Tetragonal Ba4MnZn3Ge4 from first principles

Ba4MnZn3Ge4 was modelled from BaMgGe (P4/nmm) by replacing 75% of the Mg by Zn in an ordered pattern, then replacing Mg by Mn.

How was it computed?
r2SCAN: meta-GGA DFT (our DFT code), gave the structure
HSEsol: hybrid DFT (our DFT code), relaxed for itself
PBEsol: plane-wave DFT (our DFT code), relaxed for itself

Computing times, on virtual CPUs of a shared AMD EPYC server
Method | k-points | One run
r2SCAN (our DFT code) | 5×5×5 | 1.7 min on 2 CPUs
PBEsol (our DFT code) | 5×5×5 | 1.9 min on 1 CPU
MS2 (VASP) | 5×5×5 | not given
HSEsol (our DFT code) | 5×5×5 | 90 s on 12 CPUs
One run is the wall time to compute the 12-atom cell from scratch, at fixed geometry with those k-points, plus any analysis of its bands, orbitals and charges, which differs between methods.

r2SCAN tends to overstate a metal's moments. The formation energy's elemental references include antiferromagnetic fcc Mn. HSEsol tends to make a metal's bands too wide and its moments too large, so a GGA is often nearer to measurement. HSEsol is HSE06's screened hybrid on PBEsol in place of PBE. Bulk Ba4MnZn3Ge4 was computed with parallel spins. At its relaxed geometry under PBEsol, the lower of two antiparallel starts ends within 15 meV per magnetic atom, so the true order is left open.

What does the calculation predict?
Method | Formation energy (eV/atom) | Spin moment per atom (μB) | Volume per atom (Å³) | Bulk modulus (GPa)
r2SCAN | −0.536 | 0.39 | 26.53 | n/a
HSEsol | n/a | 0.39 | 25.81 | n/a
PBEsol | −0.439 | 0.37 | 25.24 | 32

It has no band gap in r2SCAN. It has none in HSEsol either.

What is known of its stability?
At 0 K, r2SCAN finds no imaginary vibration at the zone centre.

Where are the atoms?
The crystal is tetragonal (I-42m). Its primitive cell in extended XYZ format, in Å:
12
Lattice="-4.5285 4.5285 0 -4.5285 -4.5285 0 4.5285 0 7.7618" pbc="T T T"
Zn 0 0 0
Zn -4.529 0 0
Zn -2.264 2.264 0
Mn -2.264 -2.264 0
Ge 2.264 -0.013 6.309
Ge -2.264 0.013 6.309
Ge -4.516 -2.264 1.453
Ge -4.541 2.264 1.453
Ba -6.793 -0.036 2.48
Ba -2.264 0.036 2.48
Ba 0.036 2.264 5.282
Ba -0.036 -2.264 5.282